Relaxed structures: Ba2LaRuO6

In Ba2LaRuO6, one Ru atom in 4 was replaced by In or Pb. All runs used one cell of 40 atoms, in which the atoms and the lattice relaxed.

In substituting for Ru in Ba2LaRuO6 (R-3), 1 in 4, spin-polarized, not the ground state, relaxed in r2SCAN:
{"group": "R-3", "cell": {"a": 12.238, "c": 14.755}, "sites": [["Ba", "6c", 0, 0, 0.2567], ["Ba", "18f", 0.0028, 0.5018, 0.7494], ["In", "3b", 0, 0, 0.5], ["La", "3a", 0, 0, 0], ["La", "9e", 0, 0.5, 0], ["O", "18f", 0.0125, 0.2805, 0.7645], ["O", "18f", 0.0247, 0.7863, 0.7519], ["O", "18f", 0.0452, 0.8854, 0.4169], ["O", "18f", 0.0772, 0.1842, 0.9103], ["Ru", "9d", 0, 0.5, 0.5]]}

In substituting for Ru in Ba2LaRuO6 (R-3), 1 in 4, spin-polarized, not the ground state, relaxed in PBEsol:
{"group": "R-3", "cell": {"a": 12.177, "c": 14.603}, "sites": [["Ba", "6c", 0, 0, 0.262], ["Ba", "18f", 0.0036, 0.5024, 0.7495], ["In", "3b", 0, 0, 0.5], ["La", "3a", 0, 0, 0], ["La", "9e", 0, 0.5, 0], ["O", "18f", 0.0118, 0.2823, 0.7665], ["O", "18f", 0.0269, 0.7896, 0.7505], ["O", "18f", 0.0367, 0.8775, 0.4145], ["O", "18f", 0.0772, 0.185, 0.9112], ["Ru", "9d", 0, 0.5, 0.5]]}

Pb substituting for Ru in Ba2LaRuO6 (R-3), 1 in 4, spin-polarized, not the ground state, relaxed in r2SCAN:
{"group": "R-3", "cell": {"a": 12.266, "c": 14.791}, "sites": [["Ba", "6c", 0, 0, 0.2553], ["Ba", "18f", 0.0077, 0.5038, 0.7487], ["La", "3a", 0, 0, 0], ["La", "9e", 0, 0.5, 0], ["O", "18f", 0.011, 0.2791, 0.7666], ["O", "18f", 0.0261, 0.7867, 0.7507], ["O", "18f", 0.0372, 0.8789, 0.4155], ["O", "18f", 0.0797, 0.1837, 0.9107], ["Pb", "3b", 0, 0, 0.5], ["Ru", "9d", 0, 0.5, 0.5]]}

Pb substituting for Ru in Ba2LaRuO6 (R-3), 1 in 4, spin-polarized, not the ground state, relaxed in PBEsol:
{"group": "R-3", "cell": {"a": 12.185, "c": 14.649}, "sites": [["Ba", "6c", 0, 0, 0.2567], ["Ba", "18f", 0.0088, 0.5039, 0.7485], ["La", "3a", 0, 0, 0], ["La", "9e", 0, 0.5, 0], ["O", "18f", 0.0098, 0.2804, 0.7672], ["O", "18f", 0.0263, 0.7888, 0.7498], ["O", "18f", 0.0337, 0.8757, 0.4143], ["O", "18f", 0.0791, 0.184, 0.9113], ["Pb", "3b", 0, 0, 0.5], ["Ru", "9d", 0, 0.5, 0.5]]}
